Relaxed structures: CaMg2

In CaMg2, a fraction x of the Ca atoms was replaced by Sr. Every composition used one cell of 12 atoms with 4 of these sites, and the atoms and the lattice relaxed.

CaMg2 (P63/mmc), relaxed in PBE (VASP):
{"group": "P6_3/mmc", "cell": {"a": 6.241, "c": 10.067}, "sites": [["Ca", "4f", "1/3", "2/3", 0.0619], ["Mg", "2a", 0, 0, 0], ["Mg", "6h", 0.1694, 0.3388, 0.75]]}

SrMg2 (P63/mmc), relaxed in PBE (VASP):
{"group": "P6_3/mmc", "cell": {"a": 6.482, "c": 10.339}, "sites": [["Mg", "2a", 0, 0, 0], ["Mg", "6h", 0.1672, 0.3343, 0.75], ["Sr", "4f", "1/3", "2/3", 0.0606]]}
